Crystal record: Hf3Fe5B2 (P4/mbm)

The starting structure is that of Hf3Ir5B2 (P4/mbm), with Ir replaced by Fe.

Method
VASP relaxed the atoms and the lattice in PBE, with PBE PAW potentials (B, Fe_pv, Hf_pv), a 520 eV cutoff, Gaussian smearing of 0.1 eV and 3×3×9 k-points along the computed cell's own vectors. The spins are collinear and spin–orbit coupling is left out, so no moment has an orbital part. An atom's moment is the part within a sphere round it, so the atoms' moments needn't add up to the cell's. In a test, a search of spin orders like the one below ended with antiparallel spins for three in four known antiferromagnets, and with parallel ones for seven in eight ferromagnets.

Computing times, on virtual CPUs of a shared server
Method | k-points | Work | Runs | Total CPU time
PBE (VASP) | 3×3×9 | 1 cell of 20 atoms, relaxed | 3 | 1.8 h
A total includes any relaxation, mostly from another method's geometry, and further runs for band edges, spin states, other properties or references, whose cells and meshes can differ.

The PBE formation energy is against the pure elements, each relaxed by the same method, and has no fitted corrections. In a test on known compounds, such values lay typically 0.05 eV per atom from measured enthalpies, and over 0.18 in one case of ten. It doesn't show whether the crystal is stable against other compounds.

Structure
The crystal is tetragonal (P4/mbm). Its 20-atom cell in POSCAR format:
Hf3Fe5B2
1.0
8.9629 0 0
0 8.9629 0
0 0 3.0315
B Fe Hf
4 10 6
Direct
0.3806 0.8806 0
0.1194 0.3806 0
0.8806 0.6194 0
0.6194 0.1194 0
0.2274 0.931 0.5
0.931 0.7726 0.5
0.431 0.7274 0.5
0.569 0.2726 0.5
0.7274 0.569 0.5
0.2726 0.431 0.5
0.069 0.2274 0.5
0 0.5 0.5
0.5 0 0.5
0.7726 0.069 0.5
0.1753 0.6753 0
0.3247 0.1753 0
0.8247 0.3247 0
0.5 0.5 0
0.6753 0.8247 0
0 0 0

Spin moments in μB, in the same order of atoms:
PBE: −0.02 −0.02 −0.02 −0.02 0.32 0.32 0.32 0.32 0.32 0.32 0.32 0.36 0.36 0.32 −0.08 −0.08 −0.08 −0.07 −0.08 −0.07

Results
Net spin moment of the 20-atom cell: PBE gives 2.59 μB
Formation energy: PBE gives −0.461 eV/atom
Volume: PBE gives 12.18 Å³ per atom

In PBE the state given has parallel spins, and no gap or one of under 0.1 eV. Its spins started with sizes of 3 μB on Fe. The crystal was first relaxed from a start with parallel spins, and one other pattern of signs was then tried at that geometry. The first state is the one given. The other had no atom with a moment of 0.1 μB or more, with a net moment of 0.00 μB for this cell, and lay 3 meV per atom of Fe above it. So small a difference leaves the true order open. The relaxation kept the symmetry of the atoms and their starting spins. Any distortions of under 0.02 Å were then averaged out.